Relaxed structures: RbCl

Biaxial strain was applied to RbCl in the (110) plane. Positive strain is tensile. The atoms and the rest of the lattice relaxed, so that the only stress is the imposed one.

RbCl (Pm-3m), -1% biaxial strain in the (110) plane, relaxed in PBEsol (VASP):
{"group": "Cmmm", "cell": {"a": 5.443, "b": 5.539, "c": 3.849}, "sites": [["Cl", "2c", 0, 0.5, 0.5], ["Rb", "2a", 0, 0, 0]]}

RbCl (Pm-3m), -0.5% biaxial strain in the (110) plane, relaxed in PBEsol (VASP):
{"group": "Cmmm", "cell": {"a": 5.47, "b": 5.518, "c": 3.868}, "sites": [["Cl", "2c", 0, 0.5, 0.5], ["Rb", "2a", 0, 0, 0]]}

RbCl (Pm-3m), +0.5% biaxial strain in the (110) plane, relaxed in PBEsol (VASP):
{"group": "Cmmm", "cell": {"a": 5.478, "b": 5.525, "c": 3.907}, "sites": [["Cl", "2c", 0, 0.5, 0.5], ["Rb", "2a", 0, 0, 0]]}

RbCl (Pm-3m), +1% biaxial strain in the (110) plane, relaxed in PBEsol (VASP):
{"group": "Cmmm", "cell": {"a": 5.457, "b": 5.553, "c": 3.927}, "sites": [["Cl", "2c", 0, 0.5, 0.5], ["Rb", "2a", 0, 0, 0]]}

RbCl (Pm-3m), +1% biaxial strain in the (110) plane, other dimensions held, relaxed in PBEsol (VASP):
{"group": "Cmmm", "cell": {"a": 5.498, "b": 5.553, "c": 3.927}, "sites": [["Cl", "2c", 0, 0.5, 0.5], ["Rb", "2a", 0, 0, 0]]}
